Relaxed structures: ScIn3O6

In ScIn3O6, a fraction x of the In atoms was replaced by Ga. Every composition used one cell of 10 atoms with 3 of these sites, and the atoms and the lattice relaxed.

ScIn3O6 (R3), relaxed in PW91 (GPAW):
{"group": "R3", "cell": {"a": 5.502, "c": 14.653}, "sites": [["In", "3a", 0, 0, 0.1424], ["In", "3a", 0, 0, 0.3561], ["In", "3a", 0, 0, 0.6415], ["O", "9b", 0.0368, 0.3575, 0.9166], ["O", "9b", 0.0426, 0.6711, 0.4185], ["Sc", "3a", 0, 0, 0.8547]]}

ScIn3O6 (R3), relaxed in WC (SIESTA):
{"group": "R3", "cell": {"a": 5.5, "c": 14.507}, "sites": [["In", "3a", 0, 0, 0.3602], ["In", "3a", 0, 0, 0.643], ["In", "3a", 0, 0, 0.8591], ["O", "9b", 0.0055, 0.713, 0.2477], ["O", "9b", 0.0147, 0.3085, 0.75], ["Sc", "3a", 0, 0, 0.1444]]}

ScIn2GaO6 (R3), relaxed in PW91 (GPAW):
{"group": "R3", "cell": {"a": 5.392, "c": 14.347}, "sites": [["Ga", "3a", 0, 0, 0.6471], ["In", "3a", 0, 0, 0.1417], ["In", "3a", 0, 0, 0.3559], ["O", "9b", 0.0016, 0.7168, 0.7483], ["O", "9b", 0.0114, 0.3588, 0.9176], ["Sc", "3a", 0, 0, 0.8578]]}

ScIn2GaO6 (R3), relaxed in WC (SIESTA):
{"group": "R3", "cell": {"a": 5.38, "c": 14.183}, "sites": [["Ga", "3a", 0, 0, 0.3546], ["In", "3a", 0, 0, 0.6427], ["In", "3a", 0, 0, 0.8596], ["O", "9b", 0.026, 0.3438, 0.4158], ["O", "9b", 0.0537, 0.6683, 0.9183], ["Sc", "3a", 0, 0, 0.1407]]}

ScInGa2O6 (R3), relaxed in PBE (VASP):
{"group": "R3", "cell": {"a": 5.28, "c": 14.014}, "sites": [["Ga", "3a", 0, 0, 0.1457], ["Ga", "3a", 0, 0, 0.6435], ["In", "3a", 0, 0, 0.3615], ["O", "9b", 0.0172, 0.3752, 0.9141], ["O", "9b", 0.0225, 0.6337, 0.4161], ["Sc", "3a", 0, 0, 0.8587]]}

ScGa3O6 (R3), relaxed in PW91 (GPAW):
{"group": "R3", "cell": {"a": 5.15, "c": 13.861}, "sites": [["Ga", "3a", 0, 0, 0.1441], ["Ga", "3a", 0, 0, 0.3527], ["Ga", "3a", 0, 0, 0.6475], ["O", "9b", 0.0017, 0.6943, 0.7483], ["O", "9b", 0.0151, 0.3035, 0.2508], ["Sc", "3a", 0, 0, 0.8584]]}
